Crystal record: Y4CuSeS2 (P2/m)

The starting structure is a calculated one from the Alexandria database (agm004854957).

Method
VASP relaxed the cell in r2SCAN, with PBE PAW potentials (S, Cu, Se, Y_sv), a 500 eV cutoff, Gaussian smearing of 0.1 eV. A copy was also relaxed with PBEsol (VASP), the machine-learned potential MACE-MPA-0 and TM (VASP).

Computing times, on virtual CPUs of a shared AMD EPYC server
Method | k-points | One run
r2SCAN (VASP) | 6×10×6 | not given
r2SCAN (GPAW) | 6×10×6 | 6.5 min on 8 CPUs
PBEsol (VASP) | 6×10×6 | not given
TM (VASP) | 6×10×6 | not given
MACE-MPA-0 | n/a | under 1 s on 1 CPU
One run is the wall time to compute the 8-atom cell from scratch, at fixed geometry with those k-points, plus any analysis of its bands, orbitals and charges, which differs between methods.

The formation energy's elemental references include the S8 molecule. TM is Tao and Mo's meta-GGA, which comes from an expansion of the density matrix. The density of states is a broadened average over interpolated bands, and can be 20% or more from the value at the Fermi level itself.

Structure
The crystal is monoclinic, P2/m (No. 10), with a = 6.944 Å, b = 3.913 Å, c = 6.960 Å, β = 108.7°. Its sites are S 1f (0, 1/2, 1/2), 1g (1/2, 0, 1/2); Cu 1a (0, 0, 0); Se 1e (1/2, 1/2, 0); Y 2m (0.239, 0, 0.742), 2n (0.243, 1/2, 0.251).

Properties
Property | Method and value
Formation energy (eV/atom) | r2SCAN gives −1.702, PBEsol gives −1.567, MACE-MPA-0 gives −1.495, TM gives −1.571
Volume per atom (Å³) | r2SCAN gives 22.39, PBEsol gives 21.46, MACE-MPA-0 gives 22.60, TM gives 21.94
Bulk modulus (GPa) | MACE-MPA-0 gives 73
Density of states at E_F (states/eV per atom) | r2SCAN gives 0.55, PBEsol gives 0.57, TM gives 0.57

It has no band gap in r2SCAN, and the states at the Fermi level are mainly Y d.

Stability
At 0 K, MACE-MPA-0 finds no imaginary vibration in a supercell of 64 atoms.